Relaxed structures: CuAl

Films of CuAl with (11-20) faces were cut to different thicknesses. Each has the bulk's composition, and bare surfaces. Indices refer to the conventional cell of the ordered crystal (R-3m). On the cubic axes of the simpler crystal in which Al and Cu aren't told apart, (11-20) is of the type {110}. The in-plane lattice was held at the bulk's, and all atoms relaxed.

The (11-20) surface of CuAl (R-3m), 4.1 Å film, relaxed in r2SCAN:
6
Lattice="4.3874 0.0138 0 -1.7278 4.4241 0 0 0 15.7482" pbc="T T F"
Al -0.864 2.212 6.456
Cu 2.194 0.007 6.634
Al 0 0 7.874
Cu 1.33 2.219 7.874
Cu 2.194 0.007 9.114
Al -0.864 2.212 9.292

The (11-20) surface of CuAl (R-3m), 5.5 Å film, relaxed in r2SCAN:
8
Lattice="4.3874 0.0138 0 -1.7278 4.4241 0 0 0 17.1224" pbc="T T F"
Al -0.864 2.212 6.552
Cu 2.194 0.007 6.71
Al 0 0 7.781
Cu 1.33 2.219 7.775
Cu 2.194 0.007 9.347
Al -0.864 2.212 9.342
Cu 1.33 2.219 10.412
Al 0 0 10.571

The (11-20) surface of CuAl (R-3m), 6.9 Å film, relaxed in r2SCAN:
10
Lattice="4.3874 0.0138 0 -1.7278 4.4241 0 0 0 18.4965" pbc="T T F"
Al -0.864 2.212 6.47
Cu 2.194 0.007 6.69
Al 0 0 7.814
Cu 1.33 2.219 7.806
Cu 2.194 0.007 9.248
Al -0.864 2.212 9.248
Al 0 0 10.683
Cu 1.33 2.219 10.69
Cu 2.194 0.007 11.807
Al -0.864 2.212 12.027

The (11-20) surface of CuAl (R-3m), 8.2 Å film, relaxed in r2SCAN:
12
Lattice="4.3874 0.0138 0 -1.7278 4.4241 0 0 0 19.8706" pbc="T T F"
Al -0.864 2.212 6.437
Cu 2.194 0.007 6.697
Al 0 0 7.798
Cu 1.33 2.219 7.814
Al -0.864 2.212 9.236
Cu 2.194 0.007 9.273
Al 0 0 10.634
Cu 1.33 2.219 10.597
Cu 2.194 0.007 12.056
Al -0.864 2.212 12.073
Cu 1.33 2.219 13.174
Al 0 0 13.434
